Crystal record: Na2Cd2CTe (Pmm2)

This crystal was modelled from K2Zn2CTe (Pmm2; itself made from KZnAs by substitution) by replacing K by Na, then replacing Zn by Cd.

GPAW relaxed the cell in PBEsol, with GPAW's PBE PAW data sets, plane waves to 550 eV, Gaussian smearing of 0.1 eV. A copy was also relaxed with the machine-learned potential PET-OMat-S.

Computing times, on virtual CPUs of a shared server
Method | k-points | One run
PBEsol (GPAW) | 10×8×6 | 3.9 min on 2 CPUs
MS2 (VASP) | 10×8×6 | not given
PET-OMat-S | n/a | under 1 s on 1 CPU
One run is the wall time to compute the 6-atom cell from scratch, at fixed geometry with those k-points, plus any analysis of its bands, orbitals and charges, which differs between methods.

A machine-learned potential finds that this structure, once disturbed, distorts and gains at least 29 meV per atom. The density of states is a broadened average over interpolated bands, and can be 20% or more from the value at the Fermi level itself. The formation energy's elemental references include diamond-cubic C.

The crystal is orthorhombic (Pmm2). Its primitive cell in JSON:
{"lattice_angstrom": [[4.1729, 0.0, 0.0], [0.0, 4.6651, 0.0], [0.0, 0.0, 7.5109]], "species": ["C", "Na", "Na", "Cd", "Cd", "Te"], "fractional": [[0.5, 0.5, 0.2903], [0.5, 0.0, 0.074], [0.0, 0.0, 0.5138], [0.0, 0.5, 0.2269], [0.5, 0.5, 0.5745], [0.0, 0.5, 0.8205]]}

At 0 K, PET-OMat-S finds it unstable, with imaginary vibration at the zone centre (down to 35i cm⁻¹). In PBEsol it is unstable against its elements.

Method | Formation energy (eV/atom) | Volume per atom (Å³) | Density of states at E_F (states/eV per atom)
PBEsol | 0.249 | 24.37 | 0.05
PET-OMat-S | 0.211 | 25.73 | n/a

It has no band gap in PBEsol. Local-orbital optB88-vdW in the program CP2K has no result, as it failed a test of convergence.